BaSnTi2O6 (Imm2)

This crystal was built from BaSrTi2O6 (Imm2; itself made from BaTiO3 by substitution) by replacing Sr by Sn.

Method
VASP relaxed the cell in PBEsol, with PBE PAW potentials (O, Ti_sv, Sn_d, Ba_sv), a 520 eV cutoff, Gaussian smearing of 0.02 eV. That geometry also served for G0W0@PBE (VASP). A copy was also relaxed with the machine-learned potential SevenNet-l3i5+D3(BJ).

Computing times, on virtual CPUs of a shared server
Method | k-points | One run
PBEsol (VASP) | 6×6×6 | not given
r2SCAN (GPAW) | 6×6×6 | 5.6 min on 6 CPUs
G0W0@PBE (VASP) | 3×3×3 | not given
SevenNet-l3i5+D3(BJ) | n/a | 1 s on 1 CPU
One run is the wall time to compute the 10-atom cell from scratch, at fixed geometry with those k-points, plus any analysis of its bands, orbitals and charges, which differs between methods.

A machine-learned potential finds that this structure, once disturbed, distorts and gains at least 20 meV per atom. The G0W0@PBE k-mesh misses a band edge, which was reached by a step of 0.66 eV along the PBEsol bands. A static permittivity above about 25 can be sensitive to the pseudopotentials for Ba and Ti. Programs then differ by 10 to 40%, and two that agree can share an error.

Structure
data_BaSnTi2O6
_symmetry_space_group_name_H-M 'Imm2'
_symmetry_Int_Tables_number 44
_cell_length_a 5.659
_cell_length_b 7.788
_cell_length_c 5.782
_cell_angle_alpha 90
_cell_angle_beta 90
_cell_angle_gamma 90
loop_
_atom_site_label
_atom_site_fract_x
_atom_site_fract_y
_atom_site_fract_z
O1 0.249 0.2368 0.2231
O2 0 0 0.4659
O3 0 0.5 0.4702
Ti1 0 0.2557 0.5211
Sn1 0 0 0.0777
Ba1 0 0.5 0.0113

Stability
At 0 K, PBEsol finds it unstable against strain.

Properties
Property | Method and value
Band gap (eV) | PBEsol gives 1.42, G0W0@PBE gives 3.06
Formation energy (eV/atom) | PBEsol gives −2.797, SevenNet-l3i5+D3(BJ) gives −2.752
Volume per atom (Å³) | PBEsol gives 12.74, SevenNet-l3i5+D3(BJ) gives 13.01
Mean static permittivity | PBEsol gives 115.6

In PBEsol the gap is indirect; the valence edge is mainly O p and Sn s; the conduction edge is mainly Ti d.